Crystal record: Al2In3P3Sb2 (Cm)

Al2In3P3Sb2 was derived from In5P3Sb2 (Cm; itself made from InP by substitution) by replacing 40% of the In by Al in an ordered pattern.

We optimised the atoms and lattice with plane-wave r2SCAN in VASP, keeping the symmetry. We then ran the hybrid HSE06 (VASP) on the result. For comparison we relaxed it with PBEsol (VASP).

Computing times, on virtual CPUs of a shared server
Method | k-points | One run
r2SCAN (VASP) | 6×6×6 | not given
r2SCAN (GPAW) | 6×6×6 | 25 min on 8 CPUs
PBEsol (VASP) | 6×6×6 | not given
HSE06 (VASP) | 3×3×3 | not given
One run is the wall time to compute the 10-atom cell from scratch, at fixed geometry with those k-points, plus any analysis of its bands, orbitals and charges, which differs between methods.

The formation energy's elemental references include orthorhombic P.

The crystal is monoclinic (Cm). Its primitive cell in fractional coordinates:
a, b, c = 4.237, 7.331, 9.474 Å; α, β, γ = 82.66°, 77.08°, 106.8°
P 0.5432 0.9577 0.8713
P 0.9571 0.5658 0.6517
P 0.1559 0.3379 0.0261
Al 0.0122 0.0138 0.9894
Al 0.1786 0.7728 0.4155
In 0.4115 0.6201 0.7971
In 0.6053 0.3844 0.1738
In 0.792 0.2094 0.6254
Sb 0.3411 0.1351 0.453
Sb 0.7531 0.753 0.2468

Property | r2SCAN | HSE06 | PBEsol
Band gap (eV) | 0.90 | 1.25 | 0.47
Formation energy (eV/atom) | −0.356 | n/a | −0.198
Volume per atom (Å³) | 26.87 | n/a | 26.58
Harmonic-mean electron mass (m_e) | 0.097 | n/a | 0.066

In r2SCAN the gap is nearly direct; the valence edge is mainly Sb p; the conduction edge is mainly In s and P s.

At 0 K, the machine-learned potential PET-MAD-S 1.6 finds no imaginary vibration in a supercell of 80 atoms. Its r2SCAN energy of mixing from In5P3Sb2 and Al5P3Sb2 in the Cm structure is +11 meV/atom.